Relaxed structures: NiAuIn2

In NiAuIn2, every Au atom was replaced by Cu, Pd or Ag. Each began in the structure of NiAuIn2, and the atoms and the lattice relaxed within its symmetry.

NiCuIn2 (C2/m), relaxed in r2SCAN:
{"group": "C2/m", "cell": {"a": 10.392, "b": 8.847, "c": 5.231, "beta": 118.52}, "sites": [["Cu", "2c", 0, 0, 0.5], ["Cu", "4i", 0.2486, 0, 0.5013], ["In", "2a", 0, 0, 0], ["In", "2b", 0, 0.5, 0], ["In", "8j", 0.1651, 0.2554, 0.6788], ["Ni", "2d", 0, 0.5, 0.5], ["Ni", "4i", 0.2463, 0, 0.9916]]}

NiPdIn2 (C2/m), relaxed in r2SCAN:
{"group": "C2/m", "cell": {"a": 10.837, "b": 8.847, "c": 5.412, "beta": 119.95}, "sites": [["In", "2a", 0, 0, 0], ["In", "2b", 0, 0.5, 0], ["In", "8j", 0.1658, 0.2522, 0.6813], ["Ni", "2d", 0, 0.5, 0.5], ["Ni", "4i", 0.244, 0.5, 0.9949], ["Pd", "2c", 0, 0, 0.5], ["Pd", "4i", 0.2447, 0.5, 0.4973]]}

NiAgIn2 (C2/m), relaxed in r2SCAN:
{"group": "C2/m", "cell": {"a": 10.807, "b": 9.022, "c": 5.495, "beta": 118.02}, "sites": [["Ag", "2c", 0, 0, 0.5], ["Ag", "4i", 0.2455, 0.5, 0.4937], ["In", "2a", 0, 0, 0], ["In", "2b", 0, 0.5, 0], ["In", "8j", 0.1602, 0.2597, 0.7002], ["Ni", "2d", 0, 0.5, 0.5], ["Ni", "4i", 0.2483, 0, 0.9957]]}

NiPdIn2 (C2/m), held on the lattice of NiAuIn2, relaxed in PBEsol:
{"group": "C2/m", "cell": {"a": 10.758, "b": 9.025, "c": 5.423, "beta": 117.8}, "sites": [["In", "2a", 0, 0, 0], ["In", "2b", 0, 0.5, 0], ["In", "8j", 0.165, 0.2519, 0.6844], ["Ni", "2d", 0, 0.5, 0.5], ["Ni", "4i", 0.2455, 0.5, 0.9948], ["Pd", "2c", 0, 0, 0.5], ["Pd", "4i", 0.2432, 0.5, 0.4948]]}

NiPdIn2 (C2/m), held on the lattice of NiAuIn2, relaxed in r2SCAN:
{"group": "C2/m", "cell": {"a": 10.842, "b": 9.071, "c": 5.456, "beta": 117.96}, "sites": [["In", "2a", 0, 0, 0], ["In", "2b", 0, 0.5, 0], ["In", "8j", 0.1649, 0.252, 0.6845], ["Ni", "2d", 0, 0.5, 0.5], ["Ni", "4i", 0.2448, 0.5, 0.9943], ["Pd", "2c", 0, 0, 0.5], ["Pd", "4i", 0.2429, 0.5, 0.4945]]}
